FeCo2PtNi4 (P-4m2)

The starting structure is that of Ni3Fe (Pm-3m), with 1/2 of the Fe replaced by Pt and 1/3 of the Ni replaced by Co in one ordered arrangement.

We optimised the atoms and lattice with plane-wave PBEsol in GPAW, keeping the symmetry. We then ran r2SCAN+rVV10 (VASP) on the result. For comparison we relaxed it with the machine-learned potential MACE-MPA-0 and RPBE (VASP).

Computing times, on virtual CPUs of a shared server
Method | k-points | One run
PBEsol (GPAW) | 11×11×6 | 4.3 min on 8 CPUs
RPBE (VASP) | 11×11×6 | not given
r2SCAN+rVV10 (VASP) | 11×11×6 | not given
MACE-MPA-0 | n/a | 1.3 s on 1 CPU
One run is the wall time to compute the 8-atom cell from scratch, at fixed geometry with those k-points, plus any analysis of its bands, orbitals and charges, which differs between methods.

The density of states is a broadened average over interpolated bands, and can be 20% or more from the value at the Fermi level itself. Bulk FeCo2PtNi4 was computed with parallel spins. At its relaxed geometry under PBEsol, the lower of two antiparallel starts ends about 25 meV per magnetic atom higher, and no other order was tried.

The crystal is tetragonal (P-4m2). Its primitive cell in extended XYZ format, in Å:
8
Lattice="3.566 0 0 0 3.566 0 0 0 7.0481" pbc="T T T"
Fe 0 0 3.524
Co 1.783 0 5.223
Co 0 1.783 1.825
Ni 0 1.783 5.214
Ni 1.783 1.783 0
Ni 1.783 0 1.834
Ni 1.783 1.783 3.524
Pt 0 0 0

At 0 K, MACE-MPA-0 finds no imaginary vibration in a supercell of 32 atoms.

Property | Method and value
Formation energy (eV/atom) | PBEsol gives −0.045, MACE-MPA-0 gives −0.053, RPBE gives −0.063
Spin moment per atom (μB) | PBEsol gives 1.12, r2SCAN+rVV10 gives 1.24, RPBE gives 1.16
Volume per atom (Å³) | PBEsol gives 11.20, MACE-MPA-0 gives 11.74, RPBE gives 11.99
Bulk modulus (GPa) | MACE-MPA-0 gives 211
Density of states at E_F (states/eV per atom) | PBEsol gives 1.06, r2SCAN+rVV10 gives 0.76, RPBE gives 1.11

It has no band gap in PBEsol, and the states at the Fermi level are mainly Ni d and Co d. Local-orbital PBE in the program CP2K has no result, as it didn't converge within the allowed steps.